Relaxed structures: MgHg2ZnTe4

In MgHg2ZnTe4, one Zn atom in 4 was replaced by Ag or Au. All runs used one cell of 32 atoms, in which the atoms and the lattice relaxed.

Ag substituting for Zn in MgHg2ZnTe4 (P3m1), 1 in 4, relaxed in r2SCAN (VASP):
{"group": "P3m1", "cell": {"a": 9.067, "c": 15.008}, "sites": [["Ag", "1a", 0, 0, 0.4923], ["Hg", "1c", "2/3", "1/3", 0.2634], ["Hg", "1c", "2/3", "1/3", 0.7398], ["Hg", "3d", 0.1634, 0.3269, 0.7511], ["Hg", "3d", 0.1695, 0.339, 0.2586], ["Mg", "1a", 0, 0, 0.0023], ["Mg", "3d", 0.502, 0.0039, 0.9979], ["Te", "1a", 0, 0, 0.1895], ["Te", "1a", 0, 0, 0.6775], ["Te", "1c", "2/3", "1/3", 0.4505], ["Te", "1c", "2/3", "1/3", 0.9314], ["Te", "3d", 0.0048, 0.5024, 0.6766], ["Te", "3d", 0.1667, 0.3335, 0.9395], ["Te", "3d", 0.1712, 0.3424, 0.4447], ["Te", "3d", 0.5019, 0.0038, 0.1847], ["Zn", "3d", 0.0058, 0.5029, 0.498]]}

Ag substituting for Zn in MgHg2ZnTe4 (P3m1), 1 in 4, relaxed in PBEsol (VASP):
{"group": "P3m1", "cell": {"a": 8.997, "c": 14.893}, "sites": [["Ag", "1a", 0, 0, 0.4929], ["Hg", "1c", "2/3", "1/3", 0.2643], ["Hg", "1c", "2/3", "1/3", 0.7389], ["Hg", "3d", 0.1637, 0.3274, 0.7501], ["Hg", "3d", 0.1694, 0.3387, 0.2588], ["Mg", "1a", 0, 0, 0.0028], ["Mg", "3d", 0.5021, 0.0042, 0.9984], ["Te", "1a", 0, 0, 0.1909], ["Te", "1a", 0, 0, 0.6766], ["Te", "1c", "2/3", "1/3", 0.4514], ["Te", "1c", "2/3", "1/3", 0.9296], ["Te", "3d", 0.005, 0.5025, 0.6763], ["Te", "3d", 0.1667, 0.3335, 0.9382], ["Te", "3d", 0.1701, 0.3401, 0.4452], ["Te", "3d", 0.502, 0.0039, 0.1862], ["Zn", "3d", 0.0065, 0.5032, 0.4975]]}

Au substituting for Zn in MgHg2ZnTe4 (P3m1), 1 in 4, relaxed in r2SCAN (VASP):
{"group": "P3m1", "cell": {"a": 9.051, "c": 15.018}, "sites": [["Au", "1a", 0, 0, 0.4937], ["Hg", "1c", "2/3", "1/3", 0.2624], ["Hg", "1c", "2/3", "1/3", 0.7402], ["Hg", "3d", 0.1634, 0.3269, 0.7511], ["Hg", "3d", 0.169, 0.3379, 0.2585], ["Mg", "1a", 0, 0, 0.0023], ["Mg", "3d", 0.5019, 0.0038, 0.9982], ["Te", "1a", 0, 0, 0.1892], ["Te", "1a", 0, 0, 0.676], ["Te", "1c", "2/3", "1/3", 0.4497], ["Te", "1c", "2/3", "1/3", 0.9315], ["Te", "3d", 0.0047, 0.5023, 0.6765], ["Te", "3d", 0.1667, 0.3334, 0.9392], ["Te", "3d", 0.169, 0.338, 0.445], ["Te", "3d", 0.5016, 0.0031, 0.1848], ["Zn", "3d", 0.0043, 0.5022, 0.4984]]}

Au substituting for Zn in MgHg2ZnTe4 (P3m1), 1 in 4, relaxed in PBEsol (VASP):
{"group": "P3m1", "cell": {"a": 8.984, "c": 14.908}, "sites": [["Au", "1a", 0, 0, 0.4942], ["Hg", "1c", "2/3", "1/3", 0.2636], ["Hg", "1c", "2/3", "1/3", 0.7389], ["Hg", "3d", 0.1637, 0.3275, 0.7503], ["Hg", "3d", 0.169, 0.3381, 0.2586], ["Mg", "1a", 0, 0, 0.0029], ["Mg", "3d", 0.5022, 0.0044, 0.9986], ["Te", "1a", 0, 0, 0.1907], ["Te", "1a", 0, 0, 0.6756], ["Te", "1c", "2/3", "1/3", 0.4507], ["Te", "1c", "2/3", "1/3", 0.9295], ["Te", "3d", 0.005, 0.5025, 0.6763], ["Te", "3d", 0.1667, 0.3335, 0.9381], ["Te", "3d", 0.1683, 0.3367, 0.4452], ["Te", "3d", 0.5018, 0.0036, 0.1862], ["Zn", "3d", 0.005, 0.5025, 0.498]]}
